Relaxed structures: Ga2O3

Films of Ga2O3 with (10-11) faces were cut to different thicknesses. Each has the bulk's composition, and bare surfaces. The in-plane lattice was held at the bulk's, and all atoms relaxed.

The (10-11) surface of Ga2O3 (R-3c), 4.2 Å film, relaxed in PBE (VASP):
10
Lattice="5.0658 0 0 -2.5329 4.777 0 0 0 16.7331" pbc="T T F"
O -1.072 3.471 6.301
Ga 2.538 2.761 7.018
O 1.379 1.378 7.286
Ga -0.362 4.468 7.709
O 1.435 4.026 7.964
O 3.631 2.094 8.769
Ga 0.362 1.652 9.024
O -1.379 4.742 9.447
Ga 2.528 3.359 9.715
O 1.072 2.649 10.432

The (10-11) surface of Ga2O3 (R-3c), 6.3 Å film, relaxed in PBE (VASP):
15
Lattice="5.0658 0 0 -2.5329 4.777 0 0 0 18.8214" pbc="T T F"
O -0.976 3.044 7.13
O 1.6 1.447 7.203
O 1.591 4.504 7.206
Ga -0.201 1.405 7.68
Ga -0.165 4.609 7.879
Ga 2.432 2.972 8.102
O 3.718 1.442 9.251
O -1.336 4.59 9.411
O 1.185 2.961 9.571
Ga -0.101 1.431 10.719
Ga -0.165 4.571 10.942
Ga 2.332 2.998 11.141
O -0.933 2.956 11.618
O 1.591 4.676 11.616
O 1.557 1.359 11.692

The (10-11) surface of Ga2O3 (R-3c), 8.4 Å film, relaxed in PBE (VASP):
20
Lattice="5.0658 0 0 -2.5329 4.777 0 0 0 20.9096" pbc="T T F"
O -1.161 3.406 6.351
O 1.173 1.494 7.217
Ga 2.411 2.886 7.223
Ga -0.376 4.63 7.451
O 1.46 4.445 7.808
Ga -0.07 1.204 8.826
O 3.286 2.055 8.809
O -1.189 4.59 9.261
O 0.75 2.53 10.189
Ga 2.56 3.138 10.176
O 4.316 0.156 10.721
Ga -0.027 4.325 10.733
O -1.344 2.873 11.649
O 1.78 0.631 12.1
Ga 0.07 1.482 12.084
O 1.072 3.018 13.102
Ga 2.909 2.833 13.458
O 3.892 1.192 13.692
Ga 0.122 4.577 13.687
O -1.372 4.057 14.559
